Computed properties of NaHBrI (Pm)

This crystal was derived from KHBrI (Pm) by replacing K by Na.

The geometry is from r2SCAN (our DFT code, 500 eV cutoff) under symmetry constraints. Single-point runs followed with G0W0@HSE06 (VASP). Values from PBEsol (VASP) follow a separate relaxation.

Computing times, on virtual CPUs of a shared AMD EPYC server
Method | k-points | One run
r2SCAN (our DFT code) | 7×7×5 | 57 s on 1 CPU
PBEsol (VASP) | 7×7×5 | not given
rSCAN (GPAW) | 7×7×5 | not given
MVS (VASP) | 7×7×5 | not given
HSE06 (VASP) | 4×4×3 | not given
G0W0@HSE06 (VASP) | 4×4×3 | not given
evGW@r2SCAN (VASP) | 3×3×2 | not given
RPA@r2SCAN (VASP) | n/a | not given
G0W0+BSE (VASP) | 7×7×5 | not given
One run is the wall time to compute the 4-atom cell from scratch, at fixed geometry with those k-points, plus any analysis of its bands, orbitals and charges, which differs between methods. The time of a method with +BSE in its name includes its semilocal bands and screening, but not the run whose gap it borrows. The RPA's time for a cell covers about twenty starts of its program, on the primitive cell and several k-meshes, which count as one run.

A machine-learned potential finds that this structure, once disturbed, distorts and gains at least 10 meV per atom. The G0W0@HSE06 gap is rough, as its basis and k-mesh aren't fully converged. Spin-orbit coupling is left out of the properties listed below, though the crystal holds I. The formation energy's elemental references include the Br2 molecule and the I2 molecule.

data_NaHBrI
_symmetry_space_group_name_H-M 'Pm'
_symmetry_Int_Tables_number 6
_cell_length_a 4.402
_cell_length_b 4.265
_cell_length_c 6.789
_cell_angle_alpha 90
_cell_angle_beta 98.77
_cell_angle_gamma 90
loop_
_atom_site_label
_atom_site_fract_x
_atom_site_fract_y
_atom_site_fract_z
H1 0.8219 0.5 0.4589
Na1 0.0002 0 0.9885
Br1 0.0479 0.5 0.6468
I1 0.5444 0.5 0.1403

Property | r2SCAN | G0W0@HSE06 | PBEsol
Band gap (eV) | 4.03 | 6.02 | 3.42
Formation energy (eV/atom) | −0.934 | n/a | −0.869
Volume per atom (Å³) | 31.50 | n/a | 30.33
Mean static permittivity | 7.1 | n/a | 8.8
Harmonic-mean electron mass (m_e) | 0.343 | n/a | 0.310

In r2SCAN the gap is indirect; the valence edge is mainly I p. evGW@r2SCAN tends to overestimate gaps. The self-consistent evGW@r2SCAN in the program VASP gives a band gap of 6.72 eV. Excitons were added by the Bethe-Salpeter equation (G0W0+BSE, in VASP), on PBEsol bands moved rigidly to the gap of G0W0@HSE06. In tests, such excitons' binding energies lay up to 35% above those of published calculations. The ions are held still. In a polar crystal their screening weakens the real binding, at times severalfold if it is well under 1 eV. The equation's k-mesh and limited bands can put its refractive index 5% off, or 10% near the absorption edge. Too narrow a borrowed gap puts the excitons too low by as much, and an index too high. In G0W0+BSE, the lowest direct exciton's binding energy is 0.64 eV, the lowest bright exciton's energy is 5.50 eV and the mean refractive index at 589 nm is 1.83. The binding energy counts from the smallest direct gap, and that exciton is bright.

At 0 K, r2SCAN finds no imaginary vibration at the zone centre, though PBEsol finds almost no stiffness against one strain. The RPA's numerical error is about 5 meV per atom in a crystal with a clear gap and 15 in one without, or at times three times that, so it doesn't resolve smaller differences. In RPA@r2SCAN (VASP), at the r2SCAN geometry, this crystal's formation energy from the elements is −0.931 eV/atom.